Crystal record: Mg4Ag4Sb3As (P-43m)

Mg4Ag4Sb3As was modelled from MgAgSb (F-43m) by replacing 25% of the Sb by As in an ordered pattern.

Method
Structure relaxed by PBEsol in the program VASP. Relaxed separately: the machine-learned potential PET-OMAD-S.

Computing times, on virtual CPUs of a shared Intel Xeon server
Method | k-points | One run
PBEsol (VASP) | 5×5×5 | 55 s on 1 CPU
r2SCAN (VASP) | 5×5×5 | 5.7 min on 1 CPU
PET-OMAD-S | n/a | under 1 s on 1 CPU
One run is the wall time to compute the 12-atom cell from scratch, at fixed geometry with those k-points, plus any analysis of its bands, orbitals and charges, which differs between methods.

The thermal expansion is from quasi-harmonic theory to first order, for the perfect crystal. Against 85 measured crystals, PBEsol's mean coefficient was typically 8% off in insulators and 12% in metals, mostly too low, and one time in ten a quarter off or more. The phonons were computed in supercells, with k-meshes of their own and a smearing of 0.3 eV. The heat capacity is that of harmonic phonons and any free electrons at the static lattice, with the work of expansion. Against 97 measured crystals, PBEsol's heat capacity was typically 1.5% off, and one time in ten 5% or more.

Structure
The crystal is cubic (P-43m). Its primitive cell in extended XYZ format, in Å:
12
Lattice="6.4054 0 0 0 -6.4054 0 0 0 -6.4054" pbc="T T T"
Mg 3.203 -3.203 -3.203
Mg 3.203 0 0
Mg 0 -3.203 0
Mg 0 0 -3.203
Ag 4.839 -1.566 -1.566
Ag 4.839 -4.839 -4.839
Ag 1.566 -1.566 -4.839
Ag 1.566 -4.839 -1.566
As 0 0 0
Sb 0 -3.203 -3.203
Sb 3.203 0 -3.203
Sb 3.203 -3.203 0

Properties
Formation energy (eV/atom): PBEsol gives −0.242, PET-OMAD-S gives −0.235
Volume per atom (Å³): PBEsol gives 21.90, PET-OMAD-S gives 21.90
Mean linear thermal expansion coefficient at 300 K (10⁻⁶/K): PBEsol gives 16.8
Heat capacity at constant pressure at 300 K (J/(K·mol of atoms)): PBEsol gives 24.8

It has no band gap in PBEsol.

Stability
At 0 K, PBEsol finds no imaginary vibration at the zone centre. Its PBEsol energy of mixing from MgAgSb and MgAgAs in the F-43m structure is +8 meV/atom.